Relaxed structures: PtAs2

In PtAs2, every As atom was replaced by P or Sb. Each began in the structure of PtAs2, and the atoms and the lattice relaxed within its symmetry.

PtAs2 (Pa-3), relaxed in PBE (CP2K):
{"group": "Pa-3", "cell": {"a": 6.078}, "sites": [["As", "8c", 0.1167, 0.6167, 0.8833], ["Pt", "4a", 0, 0, 0]]}

PtP2 (Pa-3), relaxed in PBE (CP2K):
{"group": "Pa-3", "cell": {"a": 5.76}, "sites": [["P", "8c", 0.1103, 0.6103, 0.8897], ["Pt", "4a", 0, 0, 0]]}

PtSb2 (Pa-3), relaxed in PBE (CP2K):
{"group": "Pa-3", "cell": {"a": 6.597}, "sites": [["Pt", "4a", 0, 0, 0], ["Sb", "8c", 0.125, 0.625, 0.875]]}

PtP2 (Pa-3), held on the lattice of PtAs2, relaxed in PBE (CP2K):
{"group": "Pa-3", "cell": {"a": 6.077}, "sites": [["P", "8c", 0.1086, 0.6086, 0.8914], ["Pt", "4a", 0, 0, 0]]}
